Relaxed structures: Zr4N3

One point defect at a time was put into Zr4N3: N vacancy (site 1 of 3); N vacancy (site 3 of 3). The perfect cell has 28 atoms. Its lattice was held, and the atoms relaxed.

Zr4N3 (R3m), relaxed in PBEsol (Quantum ESPRESSO):
{"group": "R3m", "cell": {"a": 3.208, "c": 31.795}, "sites": [["N", "3a", 0, 0, 0.0018], ["N", "3a", 0, 0, 0.5], ["N", "3a", 0, 0, 0.915], ["Zr", "3a", 0, 0, 0.2064], ["Zr", "3a", 0, 0, 0.3739], ["Zr", "3a", 0, 0, 0.6254], ["Zr", "3a", 0, 0, 0.7924]]}

A neutral N vacancy (site 1 of 3) in Zr4N3 (R3m), 28-atom cell, relaxed in r2SCAN (VASP):
{"group": "R3m", "cell": {"a": 6.473, "c": 32.09}, "sites": [["N", "3a", 0, 0, 0.0019], ["N", "3a", 0, 0, 0.9145], ["N", "9b", 0.0004, 0.5002, 0.9146], ["N", "9b", 0.0013, 0.5007, 0.0017], ["N", "9b", 0.1668, 0.3336, 0.8339], ["Zr", "3a", 0, 0, 0.206], ["Zr", "3a", 0, 0, 0.3764], ["Zr", "3a", 0, 0, 0.6249], ["Zr", "3a", 0, 0, 0.7922], ["Zr", "9b", 0.0043, 0.5021, 0.7915], ["Zr", "9b", 0.167, 0.3341, 0.7069], ["Zr", "9b", 0.168, 0.3359, 0.9585], ["Zr", "9b", 0.1707, 0.3414, 0.541]]}

A neutral N vacancy (site 1 of 3) in Zr4N3 (R3m), 28-atom cell, relaxed in PBEsol (Quantum ESPRESSO):
{"group": "R3m", "cell": {"a": 6.416, "c": 31.795}, "sites": [["N", "3a", 0, 0, 0.4982], ["N", "3a", 0, 0, 0.585], ["N", "9b", 0.0002, 0.5001, 0], ["N", "9b", 0.1668, 0.3337, 0.9183], ["N", "9b", 0.1671, 0.3342, 0.8316], ["Zr", "3a", 0, 0, 0.1243], ["Zr", "3a", 0, 0, 0.294], ["Zr", "3a", 0, 0, 0.7074], ["Zr", "3a", 0, 0, 0.8752], ["Zr", "9b", 0.0006, 0.5003, 0.1265], ["Zr", "9b", 0.002, 0.501, 0.8749], ["Zr", "9b", 0.0083, 0.5042, 0.2923], ["Zr", "9b", 0.1687, 0.3373, 0.0417]]}

A neutral N vacancy (site 3 of 3) in Zr4N3 (R3m), 28-atom cell, relaxed in r2SCAN (VASP):
{"group": "R3m", "cell": {"a": 6.473, "c": 32.09}, "sites": [["N", "3a", 0, 0, 0.5007], ["N", "3a", 0, 0, 0.9995], ["N", "9b", 0.0011, 0.5005, 0.002], ["N", "9b", 0.0019, 0.501, 0.9145], ["N", "9b", 0.1674, 0.3348, 0.834], ["Zr", "3a", 0, 0, 0.2068], ["Zr", "3a", 0, 0, 0.3748], ["Zr", "3a", 0, 0, 0.6244], ["Zr", "3a", 0, 0, 0.7929], ["Zr", "9b", 0.0001, 0.5, 0.792], ["Zr", "9b", 0.0074, 0.5037, 0.2063], ["Zr", "9b", 0.1673, 0.3346, 0.7072], ["Zr", "9b", 0.1693, 0.3386, 0.9593]]}

A neutral N vacancy (site 3 of 3) in Zr4N3 (R3m), 28-atom cell, relaxed in PBEsol (Quantum ESPRESSO):
{"group": "R3m", "cell": {"a": 6.416, "c": 31.795}, "sites": [["N", "3a", 0, 0, 0.0007], ["N", "3a", 0, 0, 0.4999], ["N", "9b", 0.0009, 0.5005, 0.4999], ["N", "9b", 0.1672, 0.3343, 0.3312], ["N", "9b", 0.1672, 0.3345, 0.4183], ["Zr", "3a", 0, 0, 0.2069], ["Zr", "3a", 0, 0, 0.3755], ["Zr", "3a", 0, 0, 0.6255], ["Zr", "3a", 0, 0, 0.7931], ["Zr", "9b", 0.0014, 0.5007, 0.6264], ["Zr", "9b", 0.0058, 0.5029, 0.3739], ["Zr", "9b", 0.167, 0.3341, 0.541], ["Zr", "9b", 0.1706, 0.3413, 0.1272]]}
